Relaxed structures: Fe6Pt2PdNi

The amount of Ru in Fe6Pt2PdNi was varied, by putting it in place of one Fe atom (site 1 of 6) in cells of 40, 20 and 10 atoms. In each cell the atoms and the lattice relaxed.

Fe6Pt2PdNi (P4mm), spin-polarized, relaxed in BLYP (VASP):
{"group": "P4mm", "cell": {"a": 2.762, "c": 18.061}, "sites": [["Fe", "1a", 0, 0, 0.0904], ["Fe", "1a", 0, 0, 0.3038], ["Fe", "1a", 0, 0, 0.4887], ["Fe", "1a", 0, 0, 0.7021], ["Fe", "1a", 0, 0, 0.9149], ["Fe", "1b", 0.5, 0.5, 0.0027], ["Ni", "1b", 0.5, 0.5, 0.397], ["Pd", "1b", 0.5, 0.5, 0.5954], ["Pt", "1b", 0.5, 0.5, 0.1962], ["Pt", "1b", 0.5, 0.5, 0.809]]}

Fe6Pt2PdNi (P4mm), spin-polarized, relaxed in HSEsol (our DFT code):
{"group": "P4mm", "cell": {"a": 2.73, "c": 17.406}, "sites": [["Fe", "1a", 0, 0, 0.095], ["Fe", "1a", 0, 0, 0.3042], ["Fe", "1a", 0, 0, 0.4892], ["Fe", "1a", 0, 0, 0.7003], ["Fe", "1a", 0, 0, 0.9097], ["Fe", "1b", 0.5, 0.5, 0.0023], ["Ni", "1b", 0.5, 0.5, 0.4033], ["Pd", "1b", 0.5, 0.5, 0.5907], ["Pt", "1b", 0.5, 0.5, 0.1968], ["Pt", "1b", 0.5, 0.5, 0.8084]]}

Fe6Pt2PdNi (P4mm), spin-polarized, relaxed in HSE06 (our DFT code):
{"group": "P4mm", "cell": {"a": 2.768, "c": 17.513}, "sites": [["Fe", "1a", 0, 0, 0.0952], ["Fe", "1a", 0, 0, 0.3035], ["Fe", "1a", 0, 0, 0.4894], ["Fe", "1a", 0, 0, 0.7009], ["Fe", "1a", 0, 0, 0.9094], ["Fe", "1b", 0.5, 0.5, 0.0022], ["Ni", "1b", 0.5, 0.5, 0.4035], ["Pd", "1b", 0.5, 0.5, 0.5907], ["Pt", "1b", 0.5, 0.5, 0.1959], ["Pt", "1b", 0.5, 0.5, 0.8092]]}

Fe6Pt2PdNi (P4mm), spin-polarized, relaxed in optB88-vdW (SIESTA):
{"group": "P4mm", "cell": {"a": 2.714, "c": 17.705}, "sites": [["Fe", "1a", 0, 0, 0.0914], ["Fe", "1a", 0, 0, 0.3047], ["Fe", "1a", 0, 0, 0.4884], ["Fe", "1a", 0, 0, 0.7014], ["Fe", "1a", 0, 0, 0.9144], ["Fe", "1b", 0.5, 0.5, 0.0029], ["Ni", "1b", 0.5, 0.5, 0.3969], ["Pd", "1b", 0.5, 0.5, 0.5943], ["Pt", "1b", 0.5, 0.5, 0.1969], ["Pt", "1b", 0.5, 0.5, 0.8088]]}

Ru substituting for Fe (site 1 of 6) in Fe6Pt2PdNi (P4mm), 4.17% Ru, spin-polarized, relaxed in PBEsol (our DFT code):
{"group": "I4mm", "cell": {"a": 5.352, "c": 34.952}, "sites": [["Fe", "2a", 0, 0, 0.0457], ["Fe", "2a", 0, 0, 0.1519], ["Fe", "2a", 0, 0, 0.2445], ["Fe", "2a", 0, 0, 0.3502], ["Fe", "2a", 0, 0, 0.5458], ["Fe", "2a", 0, 0, 0.6518], ["Fe", "2a", 0, 0, 0.7444], ["Fe", "2a", 0, 0, 0.8505], ["Fe", "2a", 0, 0, 0.9573], ["Fe", "4b", 0, 0.5, 0.0456], ["Fe", "4b", 0, 0.5, 0.1519], ["Fe", "4b", 0, 0.5, 0.2445], ["Fe", "4b", 0, 0.5, 0.3504], ["Fe", "4b", 0, 0.5, 0.4578], ["Fe", "8c", 0.2479, 0.2479, 0.0021], ["Ni", "8c", 0.2499, 0.2499, 0.1982], ["Pd", "8c", 0.2499, 0.2499, 0.7975], ["Pt", "8c", 0.2495, 0.2495, 0.9035], ["Pt", "8c", 0.25, 0.25, 0.0983], ["Ru", "2a", 0, 0, 0.459]]}

Ru substituting for Fe (site 1 of 6) in Fe6Pt2PdNi (P4mm), 4.17% Ru, spin-polarized, relaxed in r2SCAN (our DFT code):
{"group": "I4mm", "cell": {"a": 5.437, "c": 35.381}, "sites": [["Fe", "2a", 0, 0, 0.0484], ["Fe", "2a", 0, 0, 0.1525], ["Fe", "2a", 0, 0, 0.2444], ["Fe", "2a", 0, 0, 0.3494], ["Fe", "2a", 0, 0, 0.5472], ["Fe", "2a", 0, 0, 0.6526], ["Fe", "2a", 0, 0, 0.7443], ["Fe", "2a", 0, 0, 0.8499], ["Fe", "2a", 0, 0, 0.9543], ["Fe", "4b", 0, 0.5, 0.0477], ["Fe", "4b", 0, 0.5, 0.1524], ["Fe", "4b", 0, 0.5, 0.2444], ["Fe", "4b", 0, 0.5, 0.3498], ["Fe", "4b", 0, 0.5, 0.4548], ["Fe", "8c", 0.2448, 0.2448, 0.0024], ["Ni", "8c", 0.2499, 0.2499, 0.1994], ["Pd", "8c", 0.2499, 0.2499, 0.7965], ["Pt", "8c", 0.2496, 0.2496, 0.5992], ["Pt", "8c", 0.2499, 0.2499, 0.4026], ["Ru", "2a", 0, 0, 0.4586]]}

Ru substituting for Fe (site 1 of 6) in Fe6Pt2PdNi (P4mm), 8.33% Ru, spin-polarized, relaxed in PBEsol (our DFT code) (doubtful):
20
Lattice="-2.6116 2.6116 0 -2.6116 -2.6116 0 2.6116 0 18.1323" pbc="T T T"
Fe -1.306 -1.306 0.052
Fe -1.306 1.306 0.052
Fe -2.612 0 1.744
Fe 0 0 1.724
Pt -1.306 -1.306 3.625
Pt -1.306 1.306 3.625
Fe -2.612 0 5.542
Fe 0 0 5.543
Ni -1.306 -1.306 7.208
Ni -1.306 1.306 7.208
Fe -2.612 0 8.87
Fe 0 0 8.869
Pd -1.306 -1.306 10.767
Pd -1.306 1.306 10.767
Fe -2.612 0 12.669
Fe 0 0 12.657
Pt -1.306 -1.306 14.565
Pt -1.306 1.306 14.565
Fe -2.612 0 16.56
Ru 0 0 16.577

Ru substituting for Fe (site 1 of 6) in Fe6Pt2PdNi (P4mm), 8.33% Ru, spin-polarized, relaxed in r2SCAN (our DFT code) (doubtful):
20
Lattice="-2.7209 2.7209 0 -2.7209 -2.7209 0 2.7209 0 17.7996" pbc="T T T"
Fe -1.36 -1.36 0.132
Fe -1.36 1.36 0.132
Fe -2.721 0 1.734
Fe 0 0 1.738
Pt -1.36 -1.36 3.557
Pt -1.36 1.36 3.557
Fe -2.721 0 5.444
Fe 0 0 5.436
Ni -1.36 -1.36 7.097
Ni -1.36 1.36 7.097
Fe -2.721 0 8.691
Fe 0 0 8.684
Pd -1.36 -1.36 10.531
Pd -1.36 1.36 10.531
Fe -2.721 0 12.417
Fe 0 0 12.409
Pt -1.36 -1.36 14.279
Pt -1.36 1.36 14.279
Fe -2.721 0 16.156
Ru 0 0 16.292

Ru substituting for Fe (site 1 of 6) in Fe6Pt2PdNi (P4mm), 16.7% Ru, spin-polarized, relaxed in PBEsol (our DFT code):
10
Lattice="2.6362 0 0 0 2.6362 0 0 0 18.0764" pbc="T T T"
Fe 1.318 1.318 0.068
Fe 0 0 1.768
Pt 1.318 1.318 3.648
Fe 0 0 5.545
Ni 1.318 1.318 7.189
Fe 0 0 8.832
Pd 1.318 1.318 10.715
Fe 0 0 12.592
Pt 1.318 1.318 14.471
Ru 0 0 16.515

Ru substituting for Fe (site 1 of 6) in Fe6Pt2PdNi (P4mm), 16.7% Ru, spin-polarized, relaxed in BLYP (VASP):
10
Lattice="2.7297 0 0 0 2.7297 0 0 0 18.625" pbc="T T T"
Fe 1.365 1.365 0.075
Fe 0 0 1.804
Pt 1.365 1.365 3.746
Fe 0 0 5.71
Ni 1.365 1.365 7.405
Fe 0 0 9.092
Pd 1.365 1.365 11.043
Fe 0 0 12.985
Pt 1.365 1.365 14.917
Ru 0 0 17.036

Ru substituting for Fe (site 1 of 6) in Fe6Pt2PdNi (P4mm), 16.7% Ru, spin-polarized, relaxed in r2SCAN (our DFT code):
10
Lattice="2.7186 0 0 0 2.7186 0 0 0 17.832" pbc="T T T"
Fe 1.359 1.359 0.113
Fe 0 0 1.732
Pt 1.359 1.359 3.556
Fe 0 0 5.45
Ni 1.359 1.359 7.103
Fe 0 0 8.709
Pd 1.359 1.359 10.555
Fe 0 0 12.428
Pt 1.359 1.359 14.294
Ru 0 0 16.305

Ru substituting for Fe (site 1 of 6) in Fe6Pt2PdNi (P4mm), 16.7% Ru, spin-polarized, relaxed in HSEsol (our DFT code) (doubtful):
10
Lattice="2.7251 0 0 0 2.7251 0 0 0 17.6292" pbc="T T T"
Fe 1.363 1.363 0.088
Fe 0 0 1.732
Pt 1.363 1.363 3.507
Fe 0 0 5.385
Ni 1.363 1.363 7.105
Fe 0 0 8.608
Pd 1.363 1.363 10.377
Fe 0 0 12.286
Pt 1.363 1.363 14.152
Ru 0 0 16.091

Ru substituting for Fe (site 1 of 6) in Fe6Pt2PdNi (P4mm), 16.7% Ru, spin-polarized, relaxed in optB88-vdW (SIESTA):
10
Lattice="2.6806 0 0 0 2.6806 0 0 0 18.2933" pbc="T T T"
Fe 1.34 1.34 0.08
Fe 0 0 1.788
Pt 1.34 1.34 3.694
Fe 0 0 5.625
Ni 1.34 1.34 7.279
Fe 0 0 8.928
Pd 1.34 1.34 10.838
Fe 0 0 12.737
Pt 1.34 1.34 14.632
Ru 0 0 16.718
